Tetragonal Zr4Cd from first principles

This crystal was built from Zr4Ag (I4/mmm) by replacing Ag by Cd.

Method
The geometry is from r2SCAN (500 eV cutoff) under symmetry constraints. Values from the hybrid HSE06 follow a separate relaxation.

Computing times, on virtual CPUs of a shared AMD EPYC server
Method | k-points | One run
r2SCAN | 11×11×11 | 59 s on 1 CPU
r2SCAN+SOC | 11×11×11 | 79 s on 2 CPUs
HSE06 | 9×9×9 | 44 s on 8 CPUs
One run is the wall time to compute the 5-atom cell from scratch, at fixed geometry with those k-points, plus any analysis of its bands, orbitals and charges, which differs between methods.

The plasma energy is the unscreened one, from the bands' slopes on the Fermi surface, which was sampled on a fine grid of its own, and not on the k-mesh. It is not the plasmon's energy, which is shifted by transitions between bands. Among metals that have been measured, Drude fits to optical data mostly come within 10% of such values for simple and noble metals. They are up to about 40% lower for transition metals and their compounds, and lower still for strongly correlated ones. The mean over directions is a root mean square. The resistivity is only the part that phonons cause in a perfect, ordered crystal, by the Boltzmann equation with harmonic phonons and no thermal expansion. In tests, half of 74 compounds measured 1.1 to 2 times r2SCAN's value, or 1.2 to 2.1 times PBEsol's, in part from their defects. A quarter measured more, carbides often several times as much, and a few about a third less than was computed. With a mean free path under about 3 nm a real metal's resistivity begins to saturate. That is left out, and may be why PBEsol puts titanium's and vanadium's about 25% high. Vanadium's is 60% high in r2SCAN, which makes its coupling too strong. The mean over directions is the inverse of the mean conductivity, and is near a polycrystal's value. HSE06 tends to make a metal's bands too wide and its moments too large, so a GGA is often nearer to measurement.

Structure
data_Zr4Cd
_symmetry_space_group_name_H-M 'I4/mmm'
_symmetry_Int_Tables_number 139
_cell_length_a 3.172
_cell_length_b 3.172
_cell_length_c 22.51
_cell_angle_alpha 90
_cell_angle_beta 90
_cell_angle_gamma 90
loop_
_atom_site_label
_atom_site_fract_x
_atom_site_fract_y
_atom_site_fract_z
Zr1 0 0 0.1997
Zr2 0 0 0.4011
Cd1 0 0 0

Stability
At 0 K, r2SCAN finds no imaginary vibration in a supercell of 320 atoms.

Properties
Property | Method and value
Formation energy (eV/atom) | r2SCAN gives −0.064, HSE06 gives −0.043
Volume per atom (Å³) | r2SCAN gives 22.65, HSE06 gives 22.73
Resistivity from phonons at 300 K (mean over directions), in μΩ cm | r2SCAN gives 57.9
Drude plasma energy (mean over directions), in eV | r2SCAN gives 3.83

It has no band gap in r2SCAN, and the states at the Fermi level are mainly Zr d. It has none in HSE06 either.